Ba3Sr3Pb2SiGe3 (C2)

Ba3Sr3Pb2SiGe3 was built from BaSrSnGe (Amm2) by replacing 66.7% of the Sn by Pb in an ordered pattern, then replacing Sn by Si.

How was it computed?
We optimised the atoms and lattice with plane-wave r2SCAN in our DFT code, keeping the symmetry. For comparison we relaxed it with PBEsol (our DFT code) and the machine-learned potential SevenNet-0.

Computing times, on virtual CPUs of a shared AMD EPYC server
Method | k-points | One run
r2SCAN (our DFT code) | 5×5×5 | 2.2 min on 2 CPUs
PBEsol (our DFT code) | 5×5×5 | 2.2 min on 1 CPU
SevenNet-0 | n/a | under 1 s on 1 CPU
One run is the wall time to compute the 12-atom cell from scratch, at fixed geometry with those k-points, plus any analysis of its bands, orbitals and charges, which differs between methods.

The density of states is a broadened average over interpolated bands, and can be 20% or more from the value at the Fermi level itself.

Where are the atoms?
The crystal is monoclinic (C2). Its primitive cell in extended XYZ format, in Å:
12
Lattice="4.4087 5.0565 0 4.4033 -2.5233 -6.0535 -4.4033 2.5233 -6.0535" pbc="T T T"
Ge 2.332 0.014 -6.942
Ge 2.074 2.516 -0.889
Ge 2.206 5.055 -6.768
Sr 2.153 0.079 -3.274
Sr 2.254 2.451 -9.327
Sr 2.206 5.055 -3.259
Pb -0.036 0.025 -8.645
Pb 4.442 2.505 -2.591
Si 0.002 2.527 -2.429
Ba 4.365 5.061 -0.044
Ba 0.002 2.527 -5.97
Ba 4.45 2.525 -6.098

What does the calculation predict?
Property | Method and value
Formation energy (eV/atom) | r2SCAN gives −0.666, PBEsol gives −0.583, SevenNet-0 gives −0.560
Volume per atom (Å³) | r2SCAN gives 33.69, PBEsol gives 32.36, SevenNet-0 gives 34.83
Bulk modulus (GPa) | r2SCAN gives 34, PBEsol gives 34, SevenNet-0 gives 29
Density of states within 0.4 eV of E_F (states/eV per atom) | r2SCAN gives 0.37, PBEsol gives 0.45
Shear modulus (GPa) | r2SCAN gives 22, PBEsol gives 21, SevenNet-0 gives 12

It has no band gap in r2SCAN. GAM in the program VASP disagrees on the formation energy, giving −0.169 eV/atom.

What is known of its stability?
At 0 K, PBEsol finds no imaginary vibration at the zone centre.